Relaxed structures: AlVAs2Br2

Biaxial strain was applied to AlVAs2Br2 in the (001) plane. Positive strain is tensile. Indices refer to the conventional cell of the ordered crystal (I-4m2). The atoms and the rest of the lattice relaxed, so that the only stress is the imposed one.

AlVAs2Br2 (I-4m2), +1% biaxial strain in the (001) plane, relaxed in PBEsol (GPAW) (doubtful):
{"group": "I-4m2", "cell": {"a": 5.019, "c": 10.635}, "sites": [["Al", "2c", 0, 0.5, 0.25], ["As", "4f", 0, 0.5, 0.011], ["Br", "4e", 0, 0, 0.2596], ["V", "2b", 0, 0, 0.5]]}

AlVAs2Br2 (I-4m2), +2% biaxial strain in the (001) plane, relaxed in PBEsol (GPAW) (doubtful):
{"group": "I-4m2", "cell": {"a": 5.069, "c": 10.574}, "sites": [["Al", "2d", 0, 0.5, 0.75], ["As", "4f", 0, 0.5, 0.511], ["Br", "4e", 0, 0, 0.2411], ["V", "2a", 0, 0, 0]]}

AlVAs2Br2 (I-4m2), +3% biaxial strain in the (001) plane, relaxed in PBEsol (GPAW) (doubtful):
{"group": "I-4m2", "cell": {"a": 5.119, "c": 10.514}, "sites": [["Al", "2d", 0, 0.5, 0.75], ["As", "4f", 0, 0.5, 0.5108], ["Br", "4e", 0, 0, 0.2417], ["V", "2a", 0, 0, 0]]}

AlVAs2Br2 (I-4m2), +3% biaxial strain in the (001) plane, other dimensions held, relaxed in PBEsol (GPAW) (doubtful):
{"group": "I-4m2", "cell": {"a": 5.119, "c": 10.699}, "sites": [["Al", "2d", 0, 0.5, 0.75], ["As", "4f", 0, 0.5, 0.514], ["Br", "4e", 0, 0, 0.2378], ["V", "2a", 0, 0, 0]]}
